Relaxed structures: Ni2SeS3

In a sheet of Ni2SeS3, one Se atom in 6 was replaced by P or Te. All runs used one cell of 36 atoms, in which the atoms and the in-plane lattice relaxed.

A sheet of Ni2SeS3, relaxed in r2SCAN:
36
Lattice="-10.059 -5.8076 0 10.059 -5.8076 0 0 0 15.8078" pbc="T T F"
Se -6.706 -3.872 6.543
Se 0 -3.872 6.543
Se 6.706 -3.872 6.543
S 0 -9.665 6.757
S -5.042 -6.782 6.757
S -1.664 -6.782 6.757
S 1.664 -6.782 6.757
S 5.042 -6.782 6.757
S -3.353 -3.858 6.757
S 3.353 -3.858 6.757
S -1.689 -0.975 6.757
S 1.689 -0.975 6.757
Ni -1.676 -8.711 7.904
Ni 1.676 -8.711 7.904
Ni -6.706 -5.808 7.904
Ni -3.353 -5.808 7.904
Ni 0 -5.808 7.904
Ni 3.353 -5.808 7.904
Ni 6.706 -5.808 7.904
Ni -5.03 -2.904 7.904
Ni -1.676 -2.904 7.904
Ni 1.676 -2.904 7.904
Ni 5.03 -2.904 7.904
Ni 0 0 7.904
S -3.353 -7.757 9.051
S 3.353 -7.757 9.051
S -8.371 -4.833 9.051
S -5.042 -4.833 9.051
S -1.664 -4.833 9.051
S 1.664 -4.833 9.051
S 5.042 -4.833 9.051
S 8.371 -4.833 9.051
S 0 -1.95 9.051
Se 0 -7.743 9.265
Se -3.353 -1.936 9.265
Se 3.353 -1.936 9.265

A sheet of Ni2SeS3, relaxed in r2SCAN+SOC:
36
Lattice="-10.0603 -5.8083 0 10.0603 -5.8083 0 0 0 15.8078" pbc="T T F"
Se -6.707 -3.872 6.543
Se 0 -3.872 6.543
Se 6.707 -3.872 6.543
S 0 -9.667 6.757
S -5.042 -6.783 6.757
S -1.665 -6.783 6.757
S 1.665 -6.783 6.757
S 5.042 -6.783 6.757
S -3.353 -3.858 6.757
S 3.353 -3.858 6.757
S -1.689 -0.975 6.757
S 1.689 -0.975 6.757
Ni -1.677 -8.712 7.904
Ni 1.677 -8.712 7.904
Ni -6.707 -5.808 7.904
Ni -3.353 -5.808 7.904
Ni 0 -5.808 7.904
Ni 3.353 -5.808 7.904
Ni 6.707 -5.808 7.904
Ni -5.03 -2.904 7.904
Ni -1.677 -2.904 7.904
Ni 1.677 -2.904 7.904
Ni 5.03 -2.904 7.904
Ni 0 0 7.904
S -3.353 -7.758 9.051
S 3.353 -7.758 9.051
S -8.371 -4.833 9.051
S -5.042 -4.833 9.051
S -1.665 -4.833 9.051
S 1.665 -4.833 9.051
S 5.042 -4.833 9.051
S 8.371 -4.833 9.051
S 0 -1.95 9.051
Se 0 -7.744 9.265
Se -3.353 -1.936 9.265
Se 3.353 -1.936 9.265

P substituting for Se in a sheet of Ni2SeS3, 1 in 6, relaxed in r2SCAN:
36
Lattice="-9.9987 -5.7727 0 9.9987 -5.7727 0 0 0 15.8078" pbc="T T F"
Se -3.333 -9.505 6.468
Se -6.766 -3.907 6.468
Se 0.101 -3.907 6.468
S -0.013 -9.608 6.772
S 1.661 -6.753 6.772
S -5.018 -6.73 6.772
S -1.648 -6.73 6.772
S 5.024 -6.749 6.758
S -3.333 -3.82 6.758
S 3.346 -3.835 6.772
S -1.691 -0.976 6.758
S 1.672 -0.981 6.772
Ni -4.991 -8.654 7.926
Ni -1.675 -8.654 7.926
Ni 1.666 -8.669 7.926
Ni -6.675 -5.768 7.926
Ni -3.333 -5.763 7.921
Ni 0.009 -5.768 7.926
Ni 3.342 -5.778 7.921
Ni 6.666 -5.754 7.869
Ni -5.016 -2.896 7.869
Ni -1.65 -2.896 7.869
Ni 1.667 -2.896 7.926
Ni -0.009 -0.005 7.921
P -3.333 -1.924 8.975
S -3.333 -7.695 9.092
S 3.348 -7.721 9.073
S -8.334 -4.812 9.092
S -5.012 -4.785 9.073
S -1.653 -4.785 9.073
S 1.668 -4.812 9.092
S 5.028 -4.812 9.073
S 8.304 -4.812 9.073
S -0.016 -1.948 9.073
Se 0 -7.697 9.31
Se 3.333 -1.924 9.31

P substituting for Se in a sheet of Ni2SeS3, 1 in 6, relaxed in PBEsol:
36
Lattice="-9.968 -5.7551 0 9.968 -5.7551 0 0 0 15.8078" pbc="T T F"
Se -3.323 -9.456 6.483
Se -6.763 -3.905 6.483
Se 0.118 -3.905 6.483
S -0.013 -9.579 6.804
S -5.002 -6.709 6.804
S -1.644 -6.709 6.804
S 1.657 -6.732 6.804
S 5.005 -6.726 6.781
S -3.323 -3.812 6.781
S 3.336 -3.824 6.804
S -1.683 -0.971 6.781
S 1.666 -0.977 6.804
Ni -4.975 -8.624 7.934
Ni -1.67 -8.624 7.934
Ni 1.659 -8.644 7.934
Ni -6.657 -5.751 7.934
Ni 0.012 -5.751 7.934
Ni 3.332 -5.76 7.923
Ni -3.323 -5.745 7.923
Ni 6.645 -5.72 7.854
Ni -5.014 -2.895 7.854
Ni -1.631 -2.895 7.854
Ni 1.664 -2.889 7.934
Ni -0.009 -0.005 7.923
P -3.323 -1.918 8.909
S 3.336 -7.702 9.045
S -5.002 -4.77 9.045
S -1.644 -4.77 9.045
S 5.015 -4.794 9.045
S 8.276 -4.794 9.045
S -0.014 -1.946 9.045
S -3.323 -7.665 9.075
S -8.314 -4.8 9.075
S 1.668 -4.8 9.075
Se 0 -7.673 9.295
Se 3.323 -1.918 9.295

P substituting for Se in a sheet of Ni2SeS3, 1 in 6, relaxed in r2SCAN+SOC:
36
Lattice="-10.0003 -5.7737 0 10.0003 -5.7737 0 0 0 15.8078" pbc="T T F"
Se -3.333 -9.507 6.467
Se -6.767 -3.907 6.467
Se 0.1 -3.907 6.467
S -0.013 -9.609 6.772
S 1.662 -6.754 6.772
S 5.025 -6.75 6.758
S -5.019 -6.731 6.772
S -1.648 -6.731 6.772
S -3.333 -3.821 6.758
S 3.347 -3.835 6.772
S -1.691 -0.976 6.758
S 1.672 -0.981 6.772
Ni -4.992 -8.655 7.926
Ni -1.675 -8.655 7.926
Ni 1.666 -8.67 7.926
Ni -6.676 -5.769 7.926
Ni -3.333 -5.764 7.921
Ni 0.009 -5.769 7.926
Ni 3.342 -5.779 7.921
Ni 6.667 -5.755 7.869
Ni -5.016 -2.896 7.869
Ni -1.651 -2.896 7.869
Ni 1.667 -2.897 7.926
Ni -0.009 -0.005 7.921
P -3.333 -1.925 8.975
S -3.333 -7.697 9.091
S 3.349 -7.722 9.073
S -8.335 -4.812 9.091
S -5.013 -4.786 9.073
S -1.654 -4.786 9.073
S 1.668 -4.812 9.091
S 5.029 -4.813 9.073
S 8.305 -4.813 9.073
S -0.016 -1.949 9.073
Se 0 -7.698 9.311
Se 3.333 -1.925 9.311

Te substituting for Se in a sheet of Ni2SeS3, 1 in 6, relaxed in r2SCAN:
36
Lattice="-10.0873 -5.8239 0 10.0873 -5.8239 0 0 0 15.8078" pbc="T T F"
Se -3.362 -9.688 6.516
Se -6.741 -3.892 6.516
Se 0.016 -3.892 6.516
S -0.008 -9.697 6.745
S -5.056 -6.792 6.745
S -1.669 -6.792 6.745
S 1.677 -6.806 6.745
S 3.371 -3.873 6.745
S 1.685 -0.982 6.745
S 5.074 -6.812 6.8
S -3.362 -3.848 6.8
S -1.712 -0.988 6.8
Ni -5.044 -8.728 7.886
Ni -1.681 -8.728 7.886
Ni 1.674 -8.74 7.886
Ni -6.732 -5.828 7.886
Ni -3.362 -5.825 7.901
Ni 0.007 -5.828 7.886
Ni 3.362 -5.823 7.901
Ni 6.725 -5.784 7.922
Ni -5.078 -2.932 7.922
Ni -1.647 -2.932 7.922
Ni 1.688 -2.916 7.886
Ni 0.001 0 7.901
S -1.68 -10.645 9.046
S -3.362 -7.78 9.032
S 3.334 -7.781 9.046
S -5.071 -4.87 9.046
S -1.653 -4.87 9.046
S -8.393 -4.846 9.032
S 1.668 -4.846 9.032
S 5.043 -4.821 9.046
S 0.029 -1.957 9.046
Se 0 -7.765 9.243
Se 3.362 -1.941 9.243
Te -3.362 -1.941 9.482

Te substituting for Se in a sheet of Ni2SeS3, 1 in 6, relaxed in PBEsol:
36
Lattice="-10.0623 -5.8095 0 10.0623 -5.8095 0 0 0 15.8078" pbc="T T F"
Se -3.354 -9.662 6.54
Se -6.726 -3.883 6.54
Se 0.017 -3.883 6.54
S -0.008 -9.673 6.775
S -5.043 -6.776 6.775
S -1.665 -6.776 6.775
S 1.673 -6.789 6.775
S 5.061 -6.795 6.827
S 3.362 -3.864 6.775
S -3.354 -3.838 6.827
S -1.707 -0.986 6.827
S 1.681 -0.98 6.775
Ni -5.031 -8.706 7.887
Ni -1.677 -8.706 7.887
Ni 1.67 -8.718 7.887
Ni -6.715 -5.813 7.887
Ni -3.354 -5.81 7.9
Ni 0.007 -5.813 7.887
Ni 3.354 -5.809 7.9
Ni 6.708 -5.77 7.919
Ni -5.066 -2.925 7.919
Ni -1.643 -2.925 7.919
Ni 1.684 -2.909 7.887
Ni 0 0 7.9
S -1.675 -10.621 9.017
S -3.354 -7.76 9.004
S 3.327 -7.76 9.017
S -5.056 -4.858 9.017
S -1.652 -4.858 9.017
S -8.373 -4.834 9.004
S 1.665 -4.834 9.004
S 5.03 -4.811 9.017
S 0.027 -1.95 9.017
Se 0 -7.746 9.222
Se 3.354 -1.936 9.222
Te -3.354 -1.936 9.453

Te substituting for Se in a sheet of Ni2SeS3, 1 in 6, relaxed in r2SCAN+SOC:
36
Lattice="-10.0884 -5.8245 0 10.0884 -5.8245 0 0 0 15.8078" pbc="T T F"
Se -3.363 -9.689 6.515
Se -6.742 -3.892 6.515
Se 0.016 -3.892 6.515
S -0.008 -9.698 6.744
S -5.056 -6.793 6.744
S -1.669 -6.793 6.744
S 1.677 -6.807 6.744
S 3.371 -3.874 6.744
S 1.686 -0.982 6.744
S 5.075 -6.813 6.8
S -3.363 -3.848 6.8
S -1.712 -0.988 6.8
Ni -5.044 -8.729 7.885
Ni -1.681 -8.729 7.885
Ni 1.674 -8.741 7.885
Ni -6.733 -5.829 7.885
Ni -3.363 -5.826 7.901
Ni 0.007 -5.829 7.885
Ni 3.362 -5.824 7.901
Ni 6.726 -5.785 7.922
Ni -5.079 -2.932 7.922
Ni -1.647 -2.932 7.922
Ni 1.688 -2.916 7.885
Ni 0.001 0 7.901
S -1.68 -10.645 9.046
S -3.363 -7.782 9.032
S 3.334 -7.782 9.046
S -5.072 -4.871 9.046
S -1.653 -4.871 9.046
S -8.394 -4.846 9.032
S 1.668 -4.846 9.032
S 5.043 -4.821 9.046
S 0.029 -1.957 9.046
Se 0 -7.766 9.244
Se 3.363 -1.942 9.244
Te -3.363 -1.942 9.486
